Cd3HgS2Se2 (Cm)

The starting structure is that of CdS (P6_3mc), with 1/2 of the S replaced by Se and 1/4 of the Cd replaced by Hg in one ordered arrangement.

We optimised the atoms and lattice with plane-wave PBE in VASP, keeping the symmetry. We then ran the hybrid HSE06@PBE (GPAW) on the result. For comparison we relaxed it with the machine-learned potential PET-OMAD-S+D3(BJ).

Computing times, on virtual CPUs of a shared server
Method | k-points | One run
PBE (VASP) | 6×4×6 | not given
GLLB-SC (GPAW) | 6×4×6 | 4.2 min on 2 CPUs
HSE06@PBE (GPAW) | 4×2×4 | 4.9 min on 4 CPUs
PET-OMAD-S+D3(BJ) | n/a | under 1 s on 1 CPU
One run is the wall time to compute the 8-atom cell from scratch, at fixed geometry with those k-points, plus any analysis of its bands, orbitals and charges, which differs between methods.

Spin-orbit coupling is left out of the properties listed below, though the crystal holds Hg. The formation energy's elemental references include the S8 molecule.

The crystal is monoclinic (Cm). Its primitive cell in JSON:
{"lattice_angstrom": [[0.0, 4.3047, 0.0], [-3.5077, 0.0, 6.5773], [4.4438, -2.1524, 6.5843]], "species": ["S", "S", "Se", "Se", "Cd", "Cd", "Cd", "Hg"], "fractional": [[0.5646, 0.0992, 0.1293], [0.3094, 0.0225, 0.6188], [0.0574, 0.6099, 0.1147], [0.8158, 0.5204, 0.6316], [0.7496, 0.9245, 0.4992], [0.494, 0.849, 0.9879], [0.0064, 0.3148, 0.0129], [0.2488, 0.4138, 0.4976]]}

Band gap (eV): PBE gives 0.30, HSE06@PBE gives 1.08
Formation energy (eV/atom): PBE gives −0.507, PET-OMAD-S+D3(BJ) gives −0.471
Volume per atom (Å³): PBE gives 28.15, PET-OMAD-S+D3(BJ) gives 25.72
Bulk modulus (GPa): PBE gives 48, PET-OMAD-S+D3(BJ) gives 59

In PBE the gap is direct; the valence edge is mainly Se p and S p.

At 0 K, PBE finds no imaginary vibration at the zone centre.